Relaxed structures: CuFe2Ge2

One point defect at a time was put into CuFe2Ge2: Cu vacancy; Fe-on-Ge antisite (6-fold site). The perfect cell has 30 atoms. Its lattice was held, and the atoms relaxed.

CuFe2Ge2 (Pmma), spin-polarized, relaxed in PBEsol (doubtful):
{"group": "Pmma", "cell": {"a": 4.862, "b": 3.875, "c": 6.685}, "sites": [["Cu", "2d", 0, 0.5, 0.5], ["Fe", "2a", 0, 0, 0], ["Fe", "2e", 0.25, 0, 0.3466], ["Ge", "2e", 0.25, 0, 0.6971], ["Ge", "2f", 0.25, 0.5, 0.1284]]}

CuFe2Ge2 (Pmma), spin-polarized, relaxed in r2SCAN (doubtful):
{"group": "Pmma", "cell": {"a": 4.985, "b": 4.053, "c": 6.738}, "sites": [["Cu", "2d", 0, 0.5, 0.5], ["Fe", "2a", 0, 0, 0], ["Fe", "2e", 0.25, 0, 0.3275], ["Ge", "2e", 0.25, 0, 0.6841], ["Ge", "2f", 0.25, 0.5, 0.1223]]}

A neutral Cu vacancy in CuFe2Ge2 (Pmma), 30-atom cell, spin-polarized, relaxed in PBEsol (doubtful):
{"group": "P-1", "cell": {"a": 6.217, "b": 6.685, "c": 9.149, "alpha": 90.0, "beta": 96.46, "gamma": 90.0}, "sites": [["Cu", "1h", 0.5, 0.5, 0.5], ["Cu", "2i", 0.1625, 0.5025, 0.3323], ["Cu", "2i", 0.1795, 0.4998, 0.8392], ["Fe", "1a", 0, 0, 0], ["Fe", "1b", 0, 0, 0.5], ["Fe", "2i", 0.1638, 0.349, 0.0847], ["Fe", "2i", 0.1685, 0.6524, 0.5852], ["Fe", "2i", 0.3336, 0.0001, 0.6676], ["Fe", "2i", 0.3348, 0, 0.1648], ["Fe", "2i", 0.4963, 0.6522, 0.2497], ["Ge", "2i", 0.0004, 0.8718, 0.7506], ["Ge", "2i", 0.1675, 0.3029, 0.5829], ["Ge", "2i", 0.172, 0.6961, 0.0797], ["Ge", "2i", 0.333, 0.1378, 0.9173], ["Ge", "2i", 0.3336, 0.8714, 0.4169], ["Ge", "2i", 0.4996, 0.6956, 0.7554]]}

A neutral Cu vacancy in CuFe2Ge2 (Pmma), 30-atom cell, spin-polarized, relaxed in r2SCAN (doubtful):
{"group": "P-1", "cell": {"a": 6.424, "b": 6.738, "c": 9.515, "alpha": 90.0, "beta": 97.52, "gamma": 90.0}, "sites": [["Cu", "1h", 0.5, 0.5, 0.5], ["Cu", "2i", 0.163, 0.5025, 0.332], ["Cu", "2i", 0.1782, 0.4958, 0.8388], ["Fe", "1a", 0, 0, 0], ["Fe", "1b", 0, 0, 0.5], ["Fe", "2i", 0.1616, 0.3283, 0.0846], ["Fe", "2i", 0.1663, 0.672, 0.5847], ["Fe", "2i", 0.3345, 0.9994, 0.6659], ["Fe", "2i", 0.3362, 0.0005, 0.1635], ["Fe", "2i", 0.498, 0.6721, 0.2511], ["Ge", "2i", 0.0006, 0.1194, 0.2496], ["Ge", "2i", 0.1682, 0.3159, 0.5828], ["Ge", "2i", 0.1737, 0.6832, 0.0785], ["Ge", "2i", 0.3281, 0.1332, 0.9141], ["Ge", "2i", 0.3326, 0.8777, 0.4155], ["Ge", "2i", 0.4973, 0.6825, 0.7554]]}

A neutral Fe-on-Ge antisite (6-fold site) in CuFe2Ge2 (Pmma), 30-atom cell, spin-polarized, relaxed in PBEsol (doubtful):
30
Lattice="-4.8615 -3.8751 0 0 0 -6.6849 4.8615 -7.7503 0" pbc="T T T"
Fe -0.009 -11.589 -6.671
Fe 2.456 -7.711 -6.676
Fe -2.421 -3.912 -6.671
Fe -0.025 -3.915 -6.676
Fe -1.215 -1.938 -5.853
Ge -1.205 -9.651 -5.823
Ge -1.226 -5.85 -5.823
Ge 1.228 -7.776 -4.662
Ge -3.646 -3.875 -4.657
Ge 1.203 -3.85 -4.662
Fe 3.651 -7.703 -4.384
Fe -1.22 -3.923 -4.384
Fe -1.215 -7.75 -4.349
Cu -2.424 -1.944 -3.464
Cu -0.007 -1.931 -3.464
Cu 0.003 -9.684 -3.288
Cu -2.434 -5.816 -3.288
Cu 0.003 -5.823 -3.328
Cu 2.427 -5.802 -3.328
Fe 1.237 -7.766 -2.312
Fe -3.646 -3.875 -2.299
Fe 1.193 -3.86 -2.312
Ge -1.215 -7.75 -2.012
Ge 3.657 -7.768 -2.028
Ge -1.226 -3.857 -2.028
Ge 1.215 -5.813 -0.88
Ge 1.333 -9.686 -0.815
Ge 1.098 -1.94 -0.815
Fe 0.016 -7.748 -0.004
Fe 2.414 -3.878 -0.004

A neutral Fe-on-Ge antisite (6-fold site) in CuFe2Ge2 (Pmma), 30-atom cell, spin-polarized, relaxed in r2SCAN (doubtful):
30
Lattice="-4.9848 -4.0526 0 0 0 -6.7378 4.9848 -8.1053 0" pbc="T T T"
Fe 2.505 -8.06 -6.73
Fe -0.013 -4.098 -6.73
Ge -1.234 -10.105 -5.907
Ge -1.259 -6.106 -5.907
Fe -1.246 -2.026 -5.931
Ge 1.266 -8.147 -4.614
Ge -3.739 -4.053 -4.619
Ge 1.226 -4.011 -4.614
Fe -1.246 -8.105 -4.523
Fe 3.755 -8.106 -4.523
Fe -1.263 -4.052 -4.523
Cu 0.004 -6.085 -3.388
Cu 2.489 -6.073 -3.388
Cu -2.494 -2.028 -3.431
Cu 0.002 -2.025 -3.431
Cu -0.004 -10.123 -3.326
Cu -2.489 -6.088 -3.326
Fe 1.246 -8.099 -2.208
Fe -3.739 -4.053 -2.211
Fe 1.246 -4.059 -2.208
Ge -1.246 -8.105 -2.123
Ge 3.743 -8.106 -2.114
Ge -1.25 -4.052 -2.114
Ge 1.413 -10.128 -0.793
Ge 1.246 -6.079 -0.841
Ge 1.079 -2.03 -0.793
Fe -0.001 -12.106 0
Fe 0.006 -8.112 -0.007
Fe -2.491 -4.105 0
Fe 2.487 -4.046 -0.007
